Crystal record: K4Mg2Ni6Au (R-3m)

The starting structure is that of Cs4Au7Sn2 (R-3m), with the Au on one of its sites replaced by Ni, Sn replaced by Mg, and Cs replaced by K.

VASP relaxed the atoms and the lattice in PBE, with PBE PAW potentials (Mg, K_sv, Ni_pv, Au), a 520 eV cutoff, Gaussian smearing of 0.1 eV and 5×5×5 k-points along the computed cell's own vectors. The spins are collinear and spin–orbit coupling is left out, so no moment has an orbital part. An atom's moment is the part within a sphere round it, so the atoms' moments needn't add up to the cell's. In a test, a search of spin orders like the one below ended with antiparallel spins for three in four known antiferromagnets, and with parallel ones for seven in eight ferromagnets.

Computing times, on virtual CPUs of a shared server
Method | k-points | Work | Runs | Total CPU time
PBE (VASP) | 5×5×5 | 1 cell of 13 atoms, relaxed | 20 | 25 h
A total includes any relaxation, mostly from another method's geometry, and further runs for band edges, spin states, other properties or references, whose cells and meshes can differ.

The atoms moved far, or the cell changed much in shape, as it relaxed. So its bonds may not be those of the starting structure. The PBE formation energy is against the pure elements, each relaxed by the same method, and has no fitted corrections. In a test on known compounds, such values lay typically 0.05 eV per atom from measured enthalpies, and over 0.18 in one case of ten.

Net spin moment of the 13-atom cell: PBE gives 1.19 μB
Formation energy: PBE gives 0.427 eV/atom
Volume: PBE gives 21.71 Å³ per atom

In PBE the state given has parallel spins, and no gap or one of under 0.1 eV. Its spins started with sizes of 1.5 μB on Ni. The crystal was first relaxed from a start with parallel spins, and two other patterns of signs were then tried at that geometry. The first state is the one given. The nearest other had antiparallel spins that cancel, and lay 1 meV per atom of Ni above it. So small a difference leaves the true order open. The relaxation kept the symmetry of the atoms and their starting spins. Any distortions of under 0.02 Å were then averaged out.

As the formation energy is positive, the crystal is unstable against its elements in this method.

The crystal is trigonal (R-3m). Its 13-atom cell in extended XYZ format, in Å:
13
Lattice="-5.3328 0 0 2.6664 -4.6184 0 2.6664 1.5395 11.4577" pbc="T T T"
Mg -2.666 -1.539 4.234
Mg 2.666 -1.539 7.224
K 0 -3.079 4.366
K 0 -3.079 0.656
K 0 0 10.801
K 0 0 7.091
Ni 2.666 0.052 9.196
Ni -1.288 -0.744 2.261
Ni 1.288 -2.335 9.196
Ni -4.045 -0.744 2.261
Ni 4.045 -2.335 9.196
Ni -2.666 -3.131 2.261
Au 0 0 0

Spin moments in μB, in the same order of atoms:
PBE: 0.00 0.00 0.00 0.00 0.00 0.00 0.22 0.22 0.22 0.22 0.22 0.22 0.00